NaV4O10 (C2/m)

The starting structure is Materials Project mp-761263.

VASP relaxed the atoms and the lattice in PBE+U, with PBE PAW potentials (O, Na_pv, V_pv), a 520 eV cutoff, Gaussian smearing of 0.05 eV, U = 3.25 eV on V d and 7×7×3 k-points along the computed cell's own vectors. r2SCAN was run once at that geometry, with no U, from the same starting spins. The spins are collinear and spin–orbit coupling is left out, so no moment has an orbital part. An atom's moment is the part within a sphere round it, so the atoms' moments needn't add up to the cell's. In a test, a search of spin orders like the one below ended with antiparallel spins for three in four known antiferromagnets, and with parallel ones for seven in eight ferromagnets.

Computing times, on virtual CPUs of a shared Intel Xeon server
Method | k-points | Work | Runs | Total CPU time
PBE+U (VASP) | 7×7×3 | 1 cell of 15 atoms, relaxed | 9 | 3.4 h
r2SCAN (VASP) | 7×7×3 | 1 cell of 15 atoms, fixed geometry | 1 | 68 min
A total includes any relaxation, mostly from another method's geometry, and further runs for band edges, spin states, other properties or references, whose cells and meshes can differ.

A machine-learned potential finds that the relaxed structure, once disturbed, distorts and gains about 15 meV per atom or more. In a metal, r2SCAN tends to overstate moments. The PBE+U formation energy is against the pure elements, each relaxed by the same method but with no U on V. It includes the fitted corrections of Wang et al. (2021) that the Materials Project uses: −0.687 eV for each O and −1.700 eV for each V. In a test on known compounds, such values lay typically 0.05 eV per atom from measured enthalpies, and over 0.18 in one case of ten. It doesn't show whether the crystal is stable against other compounds.

Property | Method and value
Net spin moment of the 15-atom cell | PBE+U gives 1.00 μB, r2SCAN gives 0.99 μB
Formation energy | PBE+U gives −2.330 eV/atom
Volume | PBE+U gives 13.41 Å³ per atom

In PBE+U the state given has parallel spins, and no gap or one of under 0.1 eV. Its spins started with sizes of 3 μB on V. The crystal was first relaxed from a start with parallel spins, and one other pattern of signs was then tried at that geometry. The first state is the one given. The other had antiparallel spins that cancel, and lay 1 meV per atom of V above it. So small a difference leaves the true order open. The relaxation kept the symmetry of the atoms and their starting spins. Any distortions of under 0.02 Å were then averaged out.

The crystal is monoclinic (C2/m). Its 15-atom cell in fractional coordinates:
a, b, c = 6.133, 6.133, 9.301 Å; α, β, γ = 91.38°, 91.38°, 35.12°
O 0.0797 0.0797 0.9006
O 0.0531 0.0531 0.3429
O 0.1984 0.1984 0.6548
O 0.6058 0.6058 0.1377
O 0.7563 0.7563 0.8687
O 0.2437 0.2437 0.1313
O 0.3942 0.3942 0.8623
O 0.8016 0.8016 0.3452
O 0.9469 0.9469 0.6571
O 0.9203 0.9203 0.0994
Na 0.5 0.5 0.5
V 0.0731 0.0731 0.1678
V 0.2211 0.2211 0.827
V 0.7789 0.7789 0.173
V 0.9269 0.9269 0.8322

Spin moments in μB, in the same order of atoms:
PBE+U: −0.07 −0.05 −0.02 −0.04 −0.02 −0.02 −0.04 −0.02 −0.05 −0.07 0.00 0.50 0.20 0.20 0.50
r2SCAN: −0.06 −0.05 −0.03 −0.02 −0.01 −0.01 −0.02 −0.03 −0.05 −0.06 0.00 0.41 0.23 0.23 0.41